Relaxed structures: GdH3O3

One point defect at a time was put into GdH3O3: O vacancy; Gd vacancy. The perfect cell has 28 atoms. Its lattice was held, and the atoms relaxed.

A neutral O vacancy in GdH3O3 (P63/m), 28-atom cell, spin-polarized, relaxed in PBE (VASP):
27
Lattice="6.4151 0 0 -3.2076 5.5557 0 0 0 7.243" pbc="T T T"
O 4.154 0.49 0.883
H 1.33 0.847 0.891
O 1.564 1.792 0.917
Gd 0.018 3.75 0.907
O 3.928 3.406 0.951
H 3.215 4.069 0.974
H 5.085 0.71 1.056
H 0.032 1.584 2.716
Gd 3.225 1.841 2.716
O -0.699 2.229 2.716
H 1.641 3.796 2.716
H -1.829 4.783 2.716
O -0.908 5.103 2.716
H 5.085 0.71 4.377
O 4.154 0.49 4.549
H 1.33 0.847 4.542
O 1.564 1.792 4.515
O 3.928 3.406 4.481
Gd 0.018 3.75 4.525
H 3.215 4.069 4.459
H -0.067 1.584 6.338
Gd 3.239 1.914 6.338
O -0.734 2.293 6.338
O 1.683 3.872 6.338
H 1.872 4.827 6.338
H -1.868 4.854 6.338
O -0.938 5.142 6.338
